C12H4F4Cl2Se2 (P-1)

C12H4F4Cl2Se2 was modelled from C12H4F4I2O2 (P-1) by replacing I by Cl, then replacing O by Se.

How was it computed?
The geometry is from HSE06+D3 (VASP, 520 eV cutoff) under symmetry constraints. Values from r2SCAN+D3(BJ) (our DFT code) follow a separate relaxation.

Computing times, on virtual CPUs of a shared AMD EPYC server
Method | k-points | One run
HSE06+D3 (VASP) | 3×3×2 | not given
r2SCAN+D3(BJ) (our DFT code) | 4×4×3 | 94 s on 1 CPU
r2SCAN+D3(BJ)-ATM (our DFT code) | 4×4×3 | 44 s on 1 CPU
DD-RSH-CAM (VASP) | 2×2×2 | not given
One run is the wall time to compute the 24-atom cell from scratch, at fixed geometry with those k-points, plus any analysis of its bands, orbitals and charges, which differs between methods. One run of DD-RSH-CAM (VASP) leaves out the run for its permittivity. Semilocal runs correct the energies, forces and stresses of HSE06+D3 (VASP) for a coarse k-mesh, and a single run's time leaves them out.

An atom moved by 1.7 Å as the cell relaxed, so its bonds may not be those that it was built with. The cell's proportions changed by 81% as it relaxed. The formation energy's elemental references include diamond-cubic C. HSE06+D3 (VASP): In tests on layered crystals, this functional mostly had a layer's own lattice within 1%, but put the layers 2 to 3% too far apart. The HSE06+D3 k-mesh is coarse, which can put its gap about 0.05 eV off.

What does the calculation predict?
Method | Band gap (eV) | Formation energy (eV/atom) | Volume per atom (Å³)
HSE06+D3 | 2.66 | n/a | 14.00
r2SCAN+D3(BJ) | 1.87 | −0.315 | 13.30

The hybrid DD-RSH-CAM in the program VASP disagrees on the band gap, giving 4.05 eV. The machine-learned potential SevenNet-0+D3(BJ) has no result, as it relaxes the crystal to another structure.

What is known of its stability?
At 0 K, rVV10 in our DFT code finds no imaginary vibration at the zone centre.

Where are the atoms?
data_C12H4F4Cl2Se2
_symmetry_space_group_name_H-M 'P-1'
_symmetry_Int_Tables_number 2
_cell_length_a 6.107
_cell_length_b 7.418
_cell_length_c 7.986
_cell_angle_alpha 70.68
_cell_angle_beta 79.87
_cell_angle_gamma 85.05
loop_
_atom_site_label
_atom_site_fract_x
_atom_site_fract_y
_atom_site_fract_z
H1 0.2068 0.7668 0.0615
H2 0.1096 0.0721 0.109
C1 0.6629 0.3677 0.4627
C2 0.2927 0.4396 0.5916
C3 0.4531 0.309 0.5547
C4 0.4436 0.1762 0.027
C5 0.3374 0.8669 0.035
C6 0.2818 0.0417 0.0614
Se1 0.3447 0.4061 0.0781
F1 0.0927 0.3778 0.6803
F2 0.4033 0.1258 0.6075
Cl1 0.8595 0.2078 0.4175